Au3Cu3P2S8 (P1)

This crystal was derived from Ag3Cu3P2S8 (P1) by replacing Ag by Au.

VASP relaxed the cell in HSE06, with PBE PAW potentials (P, S, Cu, Au), a 520 eV cutoff, Gaussian smearing of 0.02 eV, 25% exact exchange screened at 0.2 1/Å, and energies, forces and stresses corrected to twice the k-points along each axis by r2SCAN's change. A copy was also relaxed with r2SCAN (VASP).

Computing times, on virtual CPUs of a shared Intel Xeon server
Method | k-points | One run
HSE06 (VASP) | 2×2×2 | 7.5 min on 12 CPUs
r2SCAN (VASP) | 4×4×3 | 4 min on 12 CPUs
MS0 (VASP) | 4×4×3 | 12 min on 4 CPUs
mBJ (VASP) | 4×4×3 | 29 min on 4 CPUs
B1WC (VASP) | 2×2×2 | 3.7 min on 12 CPUs
One run is the wall time to compute the 16-atom cell from scratch, at fixed geometry with those k-points, plus any analysis of its bands, orbitals and charges, which differs between methods. Semilocal runs correct the energies, forces and stresses of HSE06 (VASP) for a coarse k-mesh, and a single run's time leaves them out.

An atom moved by 1.1 Å as the cell relaxed, so its bonds may not be those that it was built with. The formation energy's elemental references include orthorhombic P and the S8 molecule. The HSE06 k-mesh is coarse, which can put its gap about 0.1 eV off.

Property | Method and value
Band gap (eV) | HSE06 gives 2.50, r2SCAN gives 1.60
Formation energy (eV/atom) | HSE06 gives −0.221, r2SCAN gives −0.222
Volume per atom (Å³) | HSE06 gives 20.26, r2SCAN gives 19.78

In HSE06 the gap is indirect; the valence edge is mainly S p, Au d and Cu d.

At 0 K, the machine-learned potential PET-OMat-S finds no imaginary vibration in a supercell of 64 atoms.

The crystal is triclinic, P1 (No. 1), with a = 6.176 Å, b = 6.358 Å, c = 8.267 Å, α = 89.8°, β = 89.3°, γ = 87.0°. Its sites are P (0.493, 0.635, 0.001), (0.038, 0.030, 0.506); S (0.694, 0.073, 0.507), (0.645, 0.481, 0.196), (0.586, 0.948, 0.990), (0.580, 0.483, 0.792), (0.169, 0.621, 0.013), (0.137, 0.164, 0.705), (0.143, 0.171, 0.290), (0.149, 0.717, 0.496); Cu (0.045, 0.538, 0.269), (0.505, 0.123, 0.749), (0.519, 0.142, 0.244); Au (0.927, 0.983, 0.111), (0.898, 0.586, 0.679), (0.628, 0.751, 0.384).